Monoclinic Co3AlSi5 from first principles

The starting structure is a calculated one from the Alexandria database (agm005956898).

Method
Structure relaxed by r2SCAN in our DFT code. Also run on that structure: the hybrid HSE06 (our DFT code). Relaxed separately: PBEsol (our DFT code) and the machine-learned potential PET-OMat-S.

Computing times, on virtual CPUs of a shared AMD EPYC server
Method | k-points | One run
r2SCAN (our DFT code) | 7×7×5 | 2.1 min on 1 CPU
r2SCAN (VASP) | 7×7×5 | not given
PBEsol (our DFT code) | 7×7×5 | 91 s on 1 CPU
r2SCAN+rVV10 (our DFT code) | 7×7×5 | 2 min on 4 CPUs
OFR2 (VASP) | 7×7×5 | not given
HSE06 (our DFT code) | 7×7×5 | 68 s on 12 CPUs
HSEsol (our DFT code) | 7×7×5 | 66 s on 12 CPUs
PET-OMat-S | n/a | under 1 s on 1 CPU
One run is the wall time to compute the 18-atom cell from scratch, at fixed geometry with those k-points, plus any analysis of its bands, orbitals and charges, which differs between methods.

The properties listed below are for a state with no moment on Co. HSE06 tends to make a metal's bands too wide and its moments too large, so a GGA is often nearer to measurement. The density of states is a broadened average over interpolated bands, and can be 20% or more from the value at the Fermi level itself.

Structure
The crystal is monoclinic (C2/c). Its primitive cell in extended XYZ format, in Å:
18
Lattice="6.0044 -2.6783 0.004 6.0044 2.6783 0.004 -2.4345 0 7.192" pbc="T T T"
Al 5.396 1.308 1.802
Al 4.179 -1.308 5.398
Si 5.396 -1.345 1.802
Si 4.179 1.345 5.398
Si 6.567 -1.318 4.207
Si 3.008 1.318 2.993
Si 1.791 -1.318 6.589
Si 7.784 1.318 0.611
Si 7.806 -1.338 0.604
Si 1.768 1.338 6.596
Si 2.985 -1.338 3
Si 6.589 1.338 4.2
Co 0 0 0
Co -1.217 0 3.596
Co 7.24 -0.042 2.425
Co 2.334 0.042 4.775
Co 3.552 -0.042 1.179
Co 6.023 0.042 6.021

Properties
Property | r2SCAN | HSE06 | PBEsol | PET-OMat-S
Formation energy (eV/atom) | −0.391 | n/a | −0.544 | −0.437
Volume per atom (Å³) | 12.85 | n/a | 12.82 | 13.28
Bulk modulus (GPa) | n/a | n/a | 180 | 140
Density of states within 0.4 eV of E_F (states/eV per atom) | 0.45 | 0.34 | 0.48 | n/a
Shear modulus (GPa) | n/a | n/a | 63 | 69
Debye temperature from elasticity (K) | n/a | n/a | 508 | 531
Highest phonon at Γ (cm⁻¹) | n/a | n/a | 397 | 377

It has no band gap in r2SCAN. It has none in HSE06 or HSEsol either.

Stability
At 0 K, PBEsol finds no imaginary vibration at the zone centre.